Computed properties of Li5Zn (P-62m)

This crystal was derived from Li (P63/mmc) by replacing 16.7% of the Li by Zn in an ordered pattern.

How was it computed?
Structure relaxed by PBE in the program VASP. Relaxed separately: the machine-learned potential PET-MAD-S 1.6.

Computing times, on virtual CPUs of a shared server
Method | k-points | One run
PBE (VASP) | 7×8×8 | 41 s on 1 CPU
PET-MAD-S 1.6 | n/a | under 1 s on 1 CPU
One run is the wall time to compute the 6-atom cell from scratch, at fixed geometry with those k-points, plus any analysis of its bands, orbitals and charges, which differs between methods.

The plasma energy is the unscreened one, from the bands' slopes on the Fermi surface, which was sampled on a fine grid of its own, and not on the k-mesh. It is not the plasmon's energy, which is shifted by transitions between bands. Among metals that have been measured, Drude fits to optical data mostly come within 10% of such values for simple and noble metals. They are up to about 40% lower for transition metals and their compounds, and lower still for strongly correlated ones. The mean over directions is a root mean square. The product ρλ of resistivity and mean free path follows from the Fermi surface alone, which was sampled on a fine grid of its own, and not on the k-mesh. It assumes one mean free path λ for all electrons, and gives neither ρ nor λ by itself. The smaller it is, the less resistivity a thin film's or wire's surfaces add. As a guide to real films it is rough: among metals that have been measured, fits to resistivity against thickness match it for some, and are larger for most, at times tenfold. The mean over directions is a harmonic one.

Where are the atoms?
The crystal is hexagonal (P-62m). Its primitive cell in extended XYZ format, in Å:
6
Lattice="0 0 -4.7319 4.3691 -2.5225 0 -4.3691 -2.5225 0" pbc="T T T"
Zn 0 -3.363 -3.549
Li -1.456 -0.841 -3.549
Li 1.456 -0.841 -3.549
Li 1.38 -4.16 -1.183
Li 0 -1.769 -1.183
Li -1.38 -4.16 -1.183

What does the calculation predict?
Method | Formation energy (eV/atom) | Volume per atom (Å³) | Drude plasma energy (mean over directions), in eV | Resistivity times mean free path, ρλ (mean over directions), in 10⁻¹⁶ Ω m²
PBE | −0.072 | 17.38 | 5.78 | 11.13
PET-MAD-S 1.6 | −0.058 | 17.52 | n/a | n/a

It has no band gap in PBE, and the states at the Fermi level are mainly Zn p and Li p.

What is known of its stability?
At 0 K, PBE finds no imaginary vibration at the zone centre.